VNi6Sn (P4/mmm)

This crystal was derived from TaPt6Sn (P4/mmm) by replacing Pt by Ni, then replacing Ta by V.

Method
The DFT code relaxed the cell in r2SCAN, with the DFT code's soft PAW datasets, plane waves to 500 eV, Gaussian smearing of 0.1 eV. A copy was also relaxed with the hybrid HSE06, PBEsol and the machine-learned potential PET-OMat-S.

Computing times, on virtual CPUs of a shared Intel Xeon server
Method | k-points | One run
r2SCAN | 11×11×5 | 64 s on 1 CPU
PBEsol | 11×11×5 | 61 s on 1 CPU
r2SCAN (second run) | 11×11×5 | 35 s on 1 CPU
HSE06 | 9×9×4 | 54 s on 6 CPUs
PET-OMat-S | n/a | under 1 s on 1 CPU
One run is the wall time to compute the 8-atom cell from scratch, at fixed geometry with those k-points, plus any analysis of its bands, orbitals and charges, which differs between methods.

The properties listed below are for a state with no moment on Ni. HSE06 tends to make a metal's bands too wide and its moments too large, so a GGA is often nearer to measurement. The density of states is a broadened average over interpolated bands, and can be 20% or more from the value at the Fermi level itself.

Properties
Property | r2SCAN | HSE06 | PBEsol | PET-OMat-S
Formation energy (eV/atom) | −0.168 | −0.130 | −0.239 | −0.206
Volume per atom (Å³) | 11.71 | 11.65 | 11.60 | 12.06
Bulk modulus (GPa) | n/a | 204 | 211 | 180
Density of states at E_F (states/eV per atom) | 0.65 | 0.42 | 0.71 | n/a
Shear modulus (GPa) | n/a | 93 | 95 | 80
Debye temperature from elasticity (K) | n/a | 463 | 469 | 433
Highest phonon at Γ (cm⁻¹) | 293 | 292 | 294 | 280

It has no band gap in r2SCAN, and the states at the Fermi level are mainly Ni d and V d. It has none in HSE06 either.

Stability
At 0 K, r2SCAN finds no imaginary vibration at the zone centre.

Structure
data_VNi6Sn
_symmetry_space_group_name_H-M 'P4/mmm'
_symmetry_Int_Tables_number 123
_cell_length_a 3.614
_cell_length_b 3.614
_cell_length_c 7.172
_cell_angle_alpha 90
_cell_angle_beta 90
_cell_angle_gamma 90
loop_
_atom_site_label
_atom_site_fract_x
_atom_site_fract_y
_atom_site_fract_z
Sn1 0 0 0.5
V1 0 0 0
Ni1 0.5 0.5 0
Ni2 0.5 0.5 0.5
Ni3 0 0.5 0.2316